Relaxed structures: NaLiSi2

Hydrostatic pressure was applied to NaLiSi2. The atoms and the lattice relaxed at each pressure.

NaLiSi2 (Imm2), at 1.5 GPa, relaxed in PBE (VASP):
{"group": "Imm2", "cell": {"a": 4.475, "b": 6.893, "c": 6.269}, "sites": [["Li", "2b", 0, 0.5, 0.7481], ["Na", "2b", 0, 0.5, 0.245], ["Si", "4d", 0, 0.1561, 0.0035]]}

NaLiSi2 (Imm2), at 3 GPa, relaxed in PBE (VASP):
{"group": "Imm2", "cell": {"a": 4.375, "b": 6.856, "c": 6.009}, "sites": [["Li", "2b", 0, 0.5, 0.7492], ["Na", "2b", 0, 0.5, 0.2421], ["Si", "4d", 0, 0.1574, 0.0043]]}

NaLiSi2 (Imm2), at 6 GPa, relaxed in PBE (VASP):
{"group": "Imm2", "cell": {"a": 4.224, "b": 6.849, "c": 5.536}, "sites": [["Li", "2b", 0, 0.5, 0.7486], ["Na", "2b", 0, 0.5, 0.2357], ["Si", "4d", 0, 0.1596, 0.0079]]}
